Ba6Sn2PbGe3 (C2)

This crystal was modelled from Ba2SnGe (Amm2) by replacing 33.3% of the Sn by Pb in an ordered pattern.

The DFT code relaxed the cell in r2SCAN, with the DFT code's soft PAW datasets, plane waves to 500 eV, Gaussian smearing of 0.1 eV. A copy was also relaxed with the hybrid HSE06, PBEsol and the machine-learned potential PET-OMat-S.

Computing times, on virtual CPUs of a shared Intel Xeon server
Method | k-points | One run
r2SCAN | 5×4×4 | 3.1 min on 4 CPUs
PBEsol | 5×4×4 | 3.5 min on 2 CPUs
r2SCAN+SOC | 5×4×4 | 9.7 min on 6 CPUs
HSE06 | 5×4×4 | 3.2 min on 16 CPUs
HISS | 5×4×4 | 3 min on 16 CPUs
PET-OMat-S | n/a | under 1 s on 1 CPU
One run is the wall time to compute the 12-atom cell from scratch, at fixed geometry with those k-points, plus any analysis of its bands, orbitals and charges, which differs between methods.

HSE06 tends to make a metal's bands too wide and its moments too large, so a GGA is often nearer to measurement. The density of states is a broadened average over interpolated bands, and can be 20% or more from the value at the Fermi level itself.

Property | Method and value
Formation energy (eV/atom) | r2SCAN gives −0.754, HSE06 gives −0.691, PBEsol gives −0.665, PET-OMat-S gives −0.619
Volume per atom (Å³) | r2SCAN gives 36.96, HSE06 gives 36.89, PBEsol gives 35.28, PET-OMat-S gives 37.95
Bulk modulus (GPa) | PBEsol gives 32, PET-OMat-S gives 27
Density of states within 0.4 eV of E_F (states/eV per atom) | r2SCAN gives 0.40, HSE06 gives 0.30, PBEsol gives 0.50
Shear modulus (GPa) | PBEsol gives 17, PET-OMat-S gives 14
Debye temperature from elasticity (K) | PBEsol gives 173, PET-OMat-S gives 161

It has no band gap in r2SCAN. It has none in HSE06 or HISS either.

At 0 K, r2SCAN finds no imaginary vibration at the zone centre.

Monoclinic, C2 (No. 5), with a = 10.526 Å, b = 12.344 Å, c = 6.958 Å, β = 101.1°
Ge 4c (0.1694, 0.4373, 0.830), 2b (0, 0.9349, 1/2)
Pb 2a (0, 0.2948, 0)
Sn 4c (0.3327, 0.2990, 0.666)
Ba 2a (0, 0.9972, 0), 4c (0.1671, 0.4990, 0.332), 4c (0.3348, 0.2276, 0.168), 2b (0, 0.2273, 1/2)